Computed properties of In2Ga3As4Sb (Cm)

The starting structure is that of GaAs (F-43m), with 1/5 of the As replaced by Sb and 2/5 of the Ga replaced by In in one ordered arrangement.

Method
GPAW relaxed the cell in PBEsol, with GPAW's PBE PAW data sets, plane waves to 550 eV, Gaussian smearing of 0.02 eV. A copy was also relaxed with the machine-learned potential PET-OMat-S.

Computing times, on virtual CPUs of a shared server
Method | k-points | One run
PBEsol (GPAW) | 6×6×6 | 7.1 min on 6 CPUs
revTPSS (VASP) | 6×6×6 | not given
PET-OMat-S | n/a | under 1 s on 1 CPU
One run is the wall time to compute the 10-atom cell from scratch, at fixed geometry with those k-points, plus any analysis of its bands, orbitals and charges, which differs between methods.

Structure
Monoclinic, Cm (No. 8), with a = 13.884 Å, b = 4.195 Å, c = 10.265 Å, β = 119.4°
Ga 2a (0.9959, 0, 0.9910), 2a (0.2026, 0, 0.7983), 2a (0.6096, 0, 0.4165)
As 2a (0.1850, 0, 0.0270), 2a (0.3988, 0, 0.8581), 2a (0.6117, 0, 0.6582), 2a (0.7973, 0, 0.4510)
In 2a (0.4052, 0, 0.6054), 2a (0.7868, 0, 0.1890)
Sb 2a (0.0072, 0, 0.2553)

Properties
Formation energy (eV/atom): PBEsol gives −0.220, PET-OMat-S gives −0.243
Volume per atom (Å³): PBEsol gives 26.05, PET-OMat-S gives 27.26
Bulk modulus (GPa): PET-OMat-S gives 51
Highest TO phonon at Γ (cm⁻¹): PBEsol gives 257, PET-OMat-S gives 238

It has no band gap in PBEsol.

Stability
At 0 K, PBEsol finds no imaginary vibration at the zone centre.